Relaxed structures: Cd2SnO4

In Cd2SnO4, one Cd atom in 8 was replaced by Ru or Hf. All runs used one cell of 28 atoms, in which the atoms and the lattice relaxed.

Cd2SnO4 (Pbam), relaxed in vdW-DF3-opt2 (Quantum ESPRESSO):
{"group": "Pbam", "cell": {"a": 5.619, "b": 9.973, "c": 3.218}, "sites": [["Cd", "4g", 0.0605, 0.3239, 0], ["O", "4g", 0.2362, 0.0395, 0], ["O", "4h", 0.1345, 0.8068, 0.5], ["Sn", "2b", 0, 0, 0.5]]}

Ru substituting for Cd in Cd2SnO4 (Pbam), 1 in 8, spin-polarized, relaxed in r2SCAN (our DFT code):
28
Lattice="0 0 6.3995 5.5766 -0.0154 3.1997 -0.0268 9.9951 0" pbc="T T T"
O 1.87 3.115 1.508
O 0.809 8.152 1.582
O 1.236 0.483 3.2
Cd 3.027 1.826 3.2
Cd 0.308 3.305 3.2
O 4.043 4.4 3.2
O 1.492 5.43 3.2
Cd 5.277 6.632 3.2
Cd 2.48 8.219 3.2
O 4.228 9.586 3.2
O 4.789 1.92 4.739
Sn 2.789 4.977 4.8
O 3.65 6.857 4.764
O 0.809 8.152 4.817
Sn 5.507 9.968 4.813
O 1.87 3.115 4.892
O 1.158 0.762 6.399
Cd 3.175 1.834 6.399
Ru 0.391 2.675 6.399
O 4.049 4.486 6.399
O 1.629 5.643 6.399
Cd 5.287 6.748 6.399
Cd 2.482 8.059 6.399
O 4.158 9.626 6.399
Sn 2.789 4.977 7.999
O 3.65 6.857 8.035
Sn 5.507 9.968 7.986
O 4.789 1.92 8.06

Ru substituting for Cd in Cd2SnO4 (Pbam), 1 in 8, spin-polarized, relaxed in PBEsol (our DFT code):
28
Lattice="0 0 6.4157 5.5425 -0.007 3.2078 -0.0117 10.0013 0" pbc="T T T"
O 1.822 3.125 1.475
O 0.831 8.154 1.584
O 1.227 0.483 3.208
Cd 2.988 1.815 3.208
Cd 0.324 3.296 3.208
O 4.065 4.366 3.208
O 1.5 5.421 3.208
Cd 5.27 6.638 3.208
Cd 2.48 8.22 3.208
O 4.19 9.607 3.208
O 4.752 1.947 4.734
Sn 2.794 4.973 4.813
O 3.665 6.859 4.767
O 0.831 8.154 4.832
Sn 5.479 9.981 4.825
O 1.822 3.125 4.94
O 1.129 0.824 6.416
Cd 3.154 1.847 6.416
Ru 0.347 2.688 6.416
O 4.055 4.489 6.416
O 1.654 5.681 6.416
Cd 5.281 6.755 6.416
Cd 2.496 8.044 6.416
O 4.116 9.657 6.416
Sn 2.794 4.973 8.018
Sn 5.479 9.981 8.007
O 4.752 1.947 8.098
O 3.665 6.859 8.065

Ru substituting for Cd in Cd2SnO4 (Pbam), 1 in 8, spin-polarized, relaxed in r2SCAN+D3(BJ)-ATM (our DFT code):
28
Lattice="0 0 6.3883 5.5662 -0.011 3.1941 -0.0191 9.9489 0" pbc="T T T"
O 1.875 3.1 1.507
O 0.808 8.107 1.579
O 1.233 0.478 3.194
Cd 3.025 1.814 3.194
Cd 0.314 3.287 3.194
O 4.055 4.385 3.194
O 1.498 5.408 3.194
Cd 5.271 6.599 3.194
Cd 2.477 8.182 3.194
O 4.22 9.55 3.194
O 4.78 1.92 4.736
Sn 2.792 4.957 4.792
O 3.646 6.836 4.755
O 0.808 8.107 4.81
Sn 5.501 9.926 4.805
O 1.875 3.1 4.881
O 1.156 0.752 6.388
Cd 3.167 1.825 6.388
Ru 0.39 2.67 6.388
O 4.054 4.476 6.388
O 1.633 5.617 6.388
Cd 5.278 6.72 6.388
Cd 2.478 8.031 6.388
O 4.154 9.582 6.388
O 4.78 1.92 8.041
Sn 2.792 4.957 7.985
O 3.646 6.836 8.022
Sn 5.501 9.926 7.972

Ru substituting for Cd in Cd2SnO4 (Pbam), 1 in 8, spin-polarized, relaxed in HSE06 (our DFT code):
28
Lattice="0 0 6.3832 5.5486 -0.0243 3.1916 -0.0427 10.0324 0" pbc="T T T"
O 1.845 3.146 1.532
O 0.814 8.203 1.583
O 1.242 0.487 3.192
Cd 3.016 1.864 3.192
Cd 0.277 3.314 3.192
O 3.999 4.44 3.192
O 1.472 5.479 3.192
Cd 5.238 6.65 3.192
Cd 2.469 8.25 3.192
O 4.225 9.574 3.192
O 4.734 1.878 4.747
Sn 2.756 4.994 4.787
O 3.63 6.864 4.758
O 0.814 8.203 4.8
Sn 5.472 10.001 4.803
O 1.845 3.146 4.852
O 1.154 0.75 6.383
Cd 3.133 1.84 6.383
Ru 0.384 2.671 6.383
O 4.005 4.498 6.383
O 1.606 5.669 6.383
Cd 5.255 6.78 6.383
Cd 2.462 8.075 6.383
O 4.149 9.607 6.383
O 4.734 1.878 8.019
Sn 2.756 4.994 7.98
O 3.63 6.864 8.008
Sn 5.472 10.001 7.963

Hf substituting for Cd in Cd2SnO4 (Pbam), 1 in 8, relaxed in r2SCAN (our DFT code):
28
Lattice="0 0 6.4835 5.5793 -0.0147 3.2417 -0.0265 10.0201 0" pbc="T T T"
O 1.887 3.056 1.519
O 0.819 8.191 1.584
O 1.205 0.541 3.242
Cd 3.034 1.721 3.242
Cd 0.317 3.281 3.242
O 4.128 4.291 3.242
O 1.527 5.325 3.242
Cd 5.308 6.803 3.242
Cd 2.485 8.221 3.242
O 4.233 9.654 3.242
O 4.847 2.042 4.747
Sn 5.578 0.028 4.852
Sn 2.796 4.94 4.866
O 3.591 6.82 4.859
O 0.819 8.191 4.9
O 1.887 3.056 4.965
O 1.135 0.832 6.483
Cd 3.205 1.774 6.483
Hf 0.34 3.111 6.483
O 4.017 4.468 6.483
O 1.307 5.143 6.483
Cd 5.314 6.758 6.483
Cd 2.548 8.214 6.483
O 4.207 9.749 6.483
Sn 5.578 0.028 8.115
Sn 2.796 4.94 8.101
O 3.591 6.82 8.108
O 4.847 2.042 8.22

Hf substituting for Cd in Cd2SnO4 (Pbam), 1 in 8, relaxed in PBEsol (our DFT code):
28
Lattice="0 0 6.4844 5.5527 -0.0153 3.2422 -0.0274 10.0185 0" pbc="T T T"
O 1.88 3.047 1.519
O 0.821 8.176 1.577
O 1.218 0.514 3.242
Cd 3.017 1.728 3.242
Cd 0.316 3.28 3.242
O 4.114 4.289 3.242
O 1.5 5.32 3.242
Cd 5.288 6.792 3.242
Cd 2.469 8.224 3.242
O 4.19 9.664 3.242
O 4.817 2.047 4.755
Sn 5.548 0.024 4.852
Sn 2.784 4.942 4.866
O 3.582 6.833 4.854
O 0.821 8.176 4.907
O 1.88 3.047 4.965
O 1.126 0.852 6.484
Cd 3.191 1.775 6.484
Hf 0.336 3.105 6.484
O 4.022 4.494 6.484
O 1.289 5.131 6.484
Cd 5.289 6.753 6.484
Cd 2.54 8.202 6.484
O 4.165 9.75 6.484
Sn 5.548 0.024 8.117
Sn 2.784 4.942 8.103
O 3.582 6.833 8.115
O 4.817 2.047 8.214

Hf substituting for Cd in Cd2SnO4 (Pbam), 1 in 8, relaxed in vdW-DF3-opt2 (Quantum ESPRESSO):
28
Lattice="0 0 6.5233 5.5997 -0.0146 3.2616 -0.0262 10.0521 0" pbc="T T T"
O 1.898 3.055 1.524
O 0.82 8.197 1.588
O 1.226 0.516 3.262
Cd 3.044 1.735 3.262
Cd 0.321 3.293 3.262
O 4.16 4.309 3.262
O 1.518 5.34 3.262
Cd 5.327 6.804 3.262
Cd 2.488 8.256 3.262
O 4.231 9.697 3.262
O 4.868 2.061 4.778
Sn 5.596 0.024 4.881
Sn 2.809 4.959 4.895
O 3.605 6.861 4.885
O 0.82 8.197 4.935
O 1.898 3.055 4.999
O 1.139 0.848 6.523
Cd 3.222 1.781 6.523
Hf 0.345 3.115 6.523
O 4.054 4.509 6.523
O 1.3 5.144 6.523
Cd 5.33 6.775 6.523
Cd 2.553 8.242 6.523
O 4.208 9.781 6.523
Sn 5.596 0.024 8.166
Sn 2.809 4.959 8.152
O 3.605 6.861 8.162
O 4.868 2.061 8.269

Hf substituting for Cd in Cd2SnO4 (Pbam), 1 in 8, relaxed in r2SCAN+D3(BJ)-ATM (our DFT code):
28
Lattice="0 0 6.4704 5.5721 -0.0126 3.2352 -0.0227 9.9786 0" pbc="T T T"
O 1.892 3.04 1.517
O 0.817 8.147 1.58
O 1.207 0.531 3.235
Cd 3.032 1.715 3.235
Cd 0.321 3.268 3.235
O 4.128 4.282 3.235
O 1.525 5.308 3.235
Cd 5.297 6.772 3.235
Cd 2.479 8.192 3.235
O 4.229 9.615 3.235
O 4.844 2.038 4.739
Sn 5.57 0.027 4.842
O 3.585 6.803 4.85
Sn 2.795 4.924 4.855
O 0.817 8.147 4.89
O 1.892 3.04 4.953
O 1.137 0.822 6.47
Cd 3.205 1.768 6.47
Hf 0.345 3.1 6.47
O 4.018 4.456 6.47
O 1.308 5.123 6.47
Cd 5.304 6.731 6.47
Cd 2.54 8.187 6.47
O 4.205 9.706 6.47
Sn 5.57 0.027 8.098
Sn 2.795 4.924 8.085
O 3.585 6.803 8.091
O 4.844 2.038 8.201

Hf substituting for Cd in Cd2SnO4 (Pbam), 1 in 8, relaxed in HSE06 (our DFT code):
28
Lattice="0 0 6.475 5.5656 -0.0178 3.2375 -0.0318 10.0671 0" pbc="T T T"
O 1.86 3.082 1.517
Sn 0 0.053 1.609
O 0.832 8.262 1.582
O 1.186 0.572 3.238
Cd 3.022 1.722 3.238
Cd 0.305 3.298 3.238
O 4.096 4.287 3.237
O 1.524 5.348 3.238
Cd 5.313 6.842 3.238
Cd 2.493 8.249 3.238
O 4.228 9.694 3.237
O 4.818 2.036 4.74
Sn 0 0.053 4.866
Sn 2.784 4.954 4.86
O 3.597 6.82 4.855
O 0.832 8.262 4.893
O 1.86 3.082 4.958
O 1.119 0.855 6.475
Cd 3.187 1.778 6.475
Hf 0.329 3.12 6.475
O 3.985 4.46 6.475
O 1.303 5.171 6.475
Cd 5.314 6.788 6.475
Cd 2.56 8.242 6.475
O 4.194 9.8 6.475
Sn 2.784 4.954 8.09
O 3.597 6.82 8.095
O 4.818 2.036 8.21
